HfAu5 (P-62m)

This crystal was modelled from ScAu5 (P-62m) by replacing Sc by Hf.

Method
Structure relaxed by r2SCAN in our DFT code. Relaxed separately: the hybrid HSE06 (our DFT code).

Computing times, on virtual CPUs of a shared AMD EPYC server
Method | k-points | One run
r2SCAN (our DFT code) | 9×9×8 | 74 s on 1 CPU
revTPSS (VASP) | 9×9×8 | not given
OFR2 (VASP) | 9×9×8 | not given
HSE06 (our DFT code) | 7×7×7 | 56 s on 6 CPUs
HISS (our DFT code) | 7×7×7 | 69 s on 6 CPUs
One run is the wall time to compute the 6-atom cell from scratch, at fixed geometry with those k-points, plus any analysis of its bands, orbitals and charges, which differs between methods.

The plasma energy is the unscreened one, from the bands' slopes on the Fermi surface, which was sampled on a fine grid of its own, and not on the k-mesh. It is not the plasmon's energy, which is shifted by transitions between bands. Among metals that have been measured, Drude fits to optical data mostly come within 10% of such values for simple and noble metals. They are up to about 40% lower for transition metals and their compounds, and lower still for strongly correlated ones. The mean over directions is a root mean square. Spin-orbit coupling can matter with Au and Hf: in tests on metals with 5d elements, it lowered the plasma energy by 5% typically and 17% at most. The resistivity is only the part that phonons cause in a perfect, ordered crystal, by the Boltzmann equation with harmonic phonons and no thermal expansion. In tests, half of 74 compounds measured 1.1 to 2 times r2SCAN's value, or 1.2 to 2.1 times PBEsol's, in part from their defects. A quarter measured more, carbides often several times as much, and a few about a third less than was computed. Spin-orbit coupling is left out, and can matter with Au or Hf: in tests with Ta, W, Re, Ir and Pt, leaving it out put the resistivity 4 to 36% low. The mean over directions is the inverse of the mean conductivity, and is near a polycrystal's value. HSE06 tends to make a metal's bands too wide and its moments too large, so a GGA is often nearer to measurement.

Properties
Formation energy (eV/atom): r2SCAN gives −0.313, HSE06 gives −0.299
Volume per atom (Å³): r2SCAN gives 17.87, HSE06 gives 17.87
Resistivity from phonons at 300 K (mean over directions), in μΩ cm: r2SCAN gives 24.7
Drude plasma energy (mean over directions), in eV: r2SCAN gives 5.24

It has no band gap in r2SCAN. It has none in HSE06 or HISS either.

Stability
At 0 K, r2SCAN finds no imaginary vibration in a supercell of 72 atoms.

Structure
The crystal is hexagonal (P-62m). Its primitive cell in JSON:
{"lattice_angstrom": [[5.0153, 0.0, 0.0], [-2.5077, 4.3434, 0.0], [0.0, 0.0, 4.921]], "species": ["Hf", "Au", "Au", "Au", "Au", "Au"], "fractional": [[0.0, 0.0, 0.0], [0.3333, 0.6667, 0.0], [0.6667, 0.3333, 0.0], [0.3244, 0.0, 0.5], [0.6756, 0.6756, 0.5], [0.0, 0.3244, 0.5]]}